Relaxed structures: La4Pt

One point defect at a time was put into La4Pt: O interstitial; H interstitial; C interstitial. The perfect cell has 25 atoms. Its lattice was held, and the atoms relaxed.

La4Pt (I4/m), relaxed in r2SCAN+D3(BJ)-ATM:
{"group": "I4/m", "cell": {"a": 9.145, "c": 3.784}, "sites": [["La", "8h", 0.0787, 0.7391, 0.5], ["Pt", "2a", 0, 0, 0]]}

A neutral O interstitial in La4Pt (I4/m), 25-atom cell, relaxed in r2SCAN:
{"group": "C2/m", "cell": {"a": 13.149, "b": 18.958, "c": 9.298, "beta": 135.0}, "sites": [["La", "4i", 0.0774, 0.5, 0.8213], ["La", "4i", 0.2488, 0, 0.6725], ["La", "8j", 0.0692, 0.095, 0.7745], ["La", "8j", 0.077, 0.3005, 0.8113], ["La", "8j", 0.2355, 0.0999, 0.2977], ["La", "8j", 0.2495, 0.2979, 0.3267], ["O", "2c", 0, 0, 0.5], ["Pt", "2a", 0, 0, 0], ["Pt", "4g", 0, 0.2011, 0], ["Pt", "4g", 0, 0.3957, 0]]}

A neutral O interstitial in La4Pt (I4/m), 25-atom cell, relaxed in PBEsol:
{"group": "C2/m", "cell": {"a": 12.661, "b": 18.632, "c": 8.953, "beta": 135.0}, "sites": [["La", "4i", 0.0874, 0.5, 0.8084], ["La", "4i", 0.2418, 0.5, 0.3202], ["La", "8j", 0.0697, 0.0947, 0.7763], ["La", "8j", 0.0829, 0.3005, 0.8094], ["La", "8j", 0.2442, 0.2021, 0.6637], ["La", "8j", 0.2489, 0.3993, 0.6805], ["O", "2c", 0, 0, 0.5], ["Pt", "2a", 0, 0, 0], ["Pt", "4g", 0, 0.2001, 0], ["Pt", "4g", 0, 0.3943, 0]]}

A neutral O interstitial in La4Pt (I4/m), 25-atom cell, relaxed in r2SCAN+D3(BJ)-ATM:
{"group": "C2/m", "cell": {"a": 12.934, "b": 18.919, "c": 9.145, "beta": 135.0}, "sites": [["La", "4i", 0.084, 0.5, 0.8123], ["La", "4i", 0.2452, 0.5, 0.3235], ["La", "8j", 0.0715, 0.0947, 0.7759], ["La", "8j", 0.0803, 0.3004, 0.809], ["La", "8j", 0.241, 0.1005, 0.3076], ["La", "8j", 0.2493, 0.2018, 0.6706], ["O", "2c", 0, 0, 0.5], ["Pt", "2a", 0, 0, 0], ["Pt", "4g", 0, 0.2006, 0], ["Pt", "4g", 0, 0.3962, 0]]}

A neutral H interstitial in La4Pt (I4/m), 25-atom cell, relaxed in r2SCAN:
26
Lattice="0 9.2977 0 9.2977 0 0 4.6489 -4.6489 -9.4792" pbc="T T T"
Pt 13.919 -4.575 -9.47
La 6.958 0.68 -9.475
La 5.327 -2.217 -7.588
Pt 9.304 -0.039 -7.561
La 3.901 2.23 -7.641
La 6.993 3.96 -7.632
La 11.543 5.361 -7.636
Pt 4.655 4.61 -5.776
La 8.55 -2.419 -5.696
La 11.642 -0.689 -5.705
La 6.894 0.712 -5.701
La 9.975 2.432 -5.749
Pt 9.27 0.074 -3.867
La 2.309 5.329 -3.862
La 3.921 2.201 -3.831
La 6.933 3.968 -3.832
La 5.317 7.068 -3.779
La 2.269 -0.523 -1.929
La 6.987 0.605 -1.929
La 9.922 2.622 -1.929
Pt 4.604 4.564 -1.929
H 0.988 5.001 -1.929
La 8.754 6.808 -1.929
La 5.317 7.068 -0.078
La 3.921 2.201 -0.027
La 6.933 3.968 -0.025

A neutral H interstitial in La4Pt (I4/m), 25-atom cell, relaxed in PBEsol:
26
Lattice="0 8.9525 0 8.9525 0 0 4.4763 -4.4763 -9.316" pbc="T T T"
La 5.173 -2.104 -7.463
La 3.729 2.111 -7.495
La 6.846 3.77 -7.487
La 11.014 5.222 -7.509
Pt 8.966 -0.028 -7.445
Pt 4.49 4.448 -5.662
La 8.205 -2.366 -5.612
La 11.323 -0.706 -5.62
La 6.538 0.746 -5.598
La 9.649 2.372 -5.644
Pt 8.922 0.029 -3.787
La 3.731 2.078 -3.754
La 6.782 3.789 -3.769
La 2.145 5.175 -3.785
La 5.187 6.891 -3.748
La 2.341 -0.643 -1.896
La 6.559 0.694 -1.896
La 9.579 2.433 -1.896
Pt 4.491 4.47 -1.896
H 9.79 4.77 -1.896
La 8.306 6.575 -1.896
Pt 8.922 0.029 -0.004
La 3.731 2.078 -0.037
La 6.782 3.789 -0.023
La 2.145 5.175 -0.006
La 5.187 6.891 -0.044

A neutral H interstitial in La4Pt (I4/m), 25-atom cell, relaxed in r2SCAN+D3(BJ)-ATM:
26
Lattice="0 9.1454 0 9.1454 0 0 4.5727 -4.5727 -9.4597" pbc="T T T"
La 6.828 0.688 -9.457
Pt 13.69 -4.514 -9.447
La 5.274 -2.15 -7.576
La 3.807 2.163 -7.617
La 6.924 3.863 -7.609
La 11.311 5.316 -7.62
Pt 9.154 -0.037 -7.545
Pt 4.582 4.536 -5.765
La 8.38 -2.41 -5.693
La 11.496 -0.71 -5.7
La 6.739 0.744 -5.689
La 9.847 2.423 -5.734
Pt 9.117 0.059 -3.863
La 2.255 5.261 -3.853
La 3.817 2.118 -3.817
La 6.845 3.88 -3.824
La 5.273 7.013 -3.784
La 2.288 -0.565 -1.925
La 6.813 0.632 -1.925
La 9.769 2.561 -1.925
Pt 4.547 4.515 -1.925
H 0.953 4.913 -1.925
La 8.56 6.691 -1.925
La 5.273 7.013 -0.065
La 3.817 2.118 -0.033
La 6.845 3.88 -0.026

A neutral C interstitial in La4Pt (I4/m), 25-atom cell, relaxed in r2SCAN:
26
Lattice="0 9.2977 0 9.2977 0 0 4.6489 -4.6489 -9.4792" pbc="T T T"
La 8.494 -2.486 -9.466
La 9.928 2.432 -9.471
La 11.574 -0.785 -9.445
La 6.849 0.723 -9.442
Pt 13.862 4.632 -9.384
Pt 9.213 -0.017 -7.678
La 5.279 -2.217 -7.591
La 3.845 2.163 -7.597
La 6.925 3.864 -7.618
La 11.498 5.372 -7.62
Pt 4.561 4.621 -5.873
La 11.407 -0.523 -5.693
La 7.024 0.471 -5.684
La 8.592 6.531 -5.559
La 9.836 2.701 -5.545
Pt 9.21 -0.082 -3.792
La 3.977 2.342 -3.792
La 6.855 3.876 -3.792
C 9.221 4.62 -3.792
La 2.277 5.39 -3.792
La 5.163 6.91 -3.792
La 9.836 2.701 -2.038
La 8.592 6.531 -2.024
La 2.109 -0.523 -1.891
La 7.024 0.471 -1.899
Pt 4.561 4.621 -1.71
